Relaxed structures: YRuIr

Biaxial strain was applied to YRuIr in the (001) plane. Positive strain is tensile. The atoms and the rest of the lattice relaxed, so that the only stress is the imposed one.

YRuIr (Imma), relaxed in r2SCAN+SOC:
{"group": "Imma", "cell": {"a": 5.189, "b": 5.387, "c": 7.618}, "sites": [["Ir", "4a", 0, 0, 0], ["Ru", "4c", 0.25, 0.25, 0.25], ["Y", "4e", 0, 0.25, 0.623]]}

YRuIr (Imma), relaxed in HSE06:
{"group": "Imma", "cell": {"a": 5.106, "b": 5.391, "c": 7.64}, "sites": [["Ir", "4a", 0, 0, 0], ["Ru", "4c", 0.25, 0.25, 0.25], ["Y", "4e", 0, 0.25, 0.6214]]}

YRuIr (Imma), -3% biaxial strain in the (001) plane, relaxed in r2SCAN:
{"group": "Imma", "cell": {"a": 5.006, "b": 5.241, "c": 7.955}, "sites": [["Ir", "4a", 0, 0, 0], ["Ru", "4c", 0.25, 0.25, 0.25], ["Y", "4e", 0, 0.25, 0.6238]]}

YRuIr (Imma), -3% biaxial strain in the (001) plane, relaxed in PBEsol:
{"group": "Imma", "cell": {"a": 4.993, "b": 5.195, "c": 7.874}, "sites": [["Ir", "4a", 0, 0, 0], ["Ru", "4c", 0.25, 0.25, 0.25], ["Y", "4e", 0, 0.25, 0.6244]]}

YRuIr (Imma), -3% biaxial strain in the (001) plane, relaxed in r2SCAN+SOC:
{"group": "Imma", "cell": {"a": 5.033, "b": 5.225, "c": 7.943}, "sites": [["Ir", "4a", 0, 0, 0], ["Ru", "4c", 0.25, 0.25, 0.25], ["Y", "4e", 0, 0.25, 0.6243]]}

YRuIr (Imma), -3% biaxial strain in the (001) plane, relaxed in HSE06:
{"group": "Imma", "cell": {"a": 4.954, "b": 5.229, "c": 7.983}, "sites": [["Ir", "4a", 0, 0, 0], ["Ru", "4c", 0.25, 0.25, 0.25], ["Y", "4e", 0, 0.25, 0.6233]]}

YRuIr (Imma), -1.5% biaxial strain in the (001) plane, relaxed in r2SCAN:
{"group": "Imma", "cell": {"a": 5.084, "b": 5.322, "c": 7.789}, "sites": [["Ir", "4a", 0, 0, 0], ["Ru", "4c", 0.25, 0.25, 0.25], ["Y", "4e", 0, 0.25, 0.6232]]}

YRuIr (Imma), -1.5% biaxial strain in the (001) plane, relaxed in PBEsol:
{"group": "Imma", "cell": {"a": 5.07, "b": 5.276, "c": 7.713}, "sites": [["Ir", "4a", 0, 0, 0], ["Ru", "4c", 0.25, 0.25, 0.25], ["Y", "4e", 0, 0.25, 0.6238]]}

YRuIr (Imma), -1.5% biaxial strain in the (001) plane, relaxed in r2SCAN+SOC:
{"group": "Imma", "cell": {"a": 5.111, "b": 5.306, "c": 7.773}, "sites": [["Ir", "4a", 0, 0, 0], ["Ru", "4c", 0.25, 0.25, 0.25], ["Y", "4e", 0, 0.25, 0.6237]]}

YRuIr (Imma), -1.5% biaxial strain in the (001) plane, relaxed in HSE06:
{"group": "Imma", "cell": {"a": 5.031, "b": 5.31, "c": 7.809}, "sites": [["Ir", "4a", 0, 0, 0], ["Ru", "4c", 0.25, 0.25, 0.25], ["Y", "4e", 0, 0.25, 0.6224]]}

YRuIr (Imma), +1.5% biaxial strain in the (001) plane, relaxed in r2SCAN:
{"group": "Imma", "cell": {"a": 5.239, "b": 5.484, "c": 7.49}, "sites": [["Ir", "4a", 0, 0, 0], ["Ru", "4d", 0.25, 0.25, 0.75], ["Y", "4e", 0, 0.25, 0.3782]]}

YRuIr (Imma), +1.5% biaxial strain in the (001) plane, relaxed in PBEsol:
{"group": "Imma", "cell": {"a": 5.225, "b": 5.436, "c": 7.425}, "sites": [["Ir", "4a", 0, 0, 0], ["Ru", "4d", 0.25, 0.25, 0.75], ["Y", "4e", 0, 0.25, 0.3775]]}

YRuIr (Imma), +1.5% biaxial strain in the (001) plane, relaxed in r2SCAN+SOC:
{"group": "Imma", "cell": {"a": 5.267, "b": 5.468, "c": 7.476}, "sites": [["Ir", "4a", 0, 0, 0], ["Ru", "4d", 0.25, 0.25, 0.75], ["Y", "4e", 0, 0.25, 0.3775]]}

YRuIr (Imma), +1.5% biaxial strain in the (001) plane, relaxed in HSE06:
{"group": "Imma", "cell": {"a": 5.184, "b": 5.471, "c": 7.495}, "sites": [["Ir", "4a", 0, 0, 0], ["Ru", "4d", 0.25, 0.25, 0.75], ["Y", "4e", 0, 0.25, 0.3792]]}

YRuIr (Imma), +3% biaxial strain in the (001) plane, relaxed in r2SCAN:
{"group": "Imma", "cell": {"a": 5.316, "b": 5.565, "c": 7.358}, "sites": [["Ir", "4a", 0, 0, 0], ["Ru", "4d", 0.25, 0.25, 0.75], ["Y", "4e", 0, 0.25, 0.3786]]}

YRuIr (Imma), +3% biaxial strain in the (001) plane, relaxed in PBEsol:
{"group": "Imma", "cell": {"a": 5.302, "b": 5.517, "c": 7.295}, "sites": [["Ir", "4a", 0, 0, 0], ["Ru", "4d", 0.25, 0.25, 0.75], ["Y", "4e", 0, 0.25, 0.3779]]}

YRuIr (Imma), +3% biaxial strain in the (001) plane, relaxed in r2SCAN+SOC:
{"group": "Imma", "cell": {"a": 5.345, "b": 5.549, "c": 7.342}, "sites": [["Ir", "4a", 0, 0, 0], ["Ru", "4d", 0.25, 0.25, 0.75], ["Y", "4e", 0, 0.25, 0.378]]}

YRuIr (Imma), +3% biaxial strain in the (001) plane, relaxed in HSE06:
{"group": "Imma", "cell": {"a": 5.261, "b": 5.552, "c": 7.361}, "sites": [["Ir", "4a", 0, 0, 0], ["Ru", "4d", 0.25, 0.25, 0.75], ["Y", "4e", 0, 0.25, 0.3798]]}

YRuIr (Imma), +3% biaxial strain in the (001) plane, other dimensions held, relaxed in r2SCAN:
{"group": "Imma", "cell": {"a": 5.316, "b": 5.565, "c": 7.633}, "sites": [["Ir", "4a", 0, 0, 0], ["Ru", "4d", 0.25, 0.25, 0.75], ["Y", "4e", 0, 0.25, 0.3788]]}

YRuIr (Imma), +3% biaxial strain in the (001) plane, other dimensions held, relaxed in PBEsol:
{"group": "Imma", "cell": {"a": 5.302, "b": 5.517, "c": 7.563}, "sites": [["Ir", "4a", 0, 0, 0], ["Ru", "4d", 0.25, 0.25, 0.75], ["Y", "4e", 0, 0.25, 0.3779]]}

YRuIr (Imma), +3% biaxial strain in the (001) plane, other dimensions held, relaxed in r2SCAN+SOC:
{"group": "Imma", "cell": {"a": 5.345, "b": 5.549, "c": 7.618}, "sites": [["Ir", "4a", 0, 0, 0], ["Ru", "4d", 0.25, 0.25, 0.75], ["Y", "4e", 0, 0.25, 0.378]]}

YRuIr (Imma), +3% biaxial strain in the (001) plane, other dimensions held, relaxed in HSE06:
{"group": "Imma", "cell": {"a": 5.261, "b": 5.552, "c": 7.638}, "sites": [["Ir", "4a", 0, 0, 0], ["Ru", "4d", 0.25, 0.25, 0.75], ["Y", "4e", 0, 0.25, 0.3801]]}
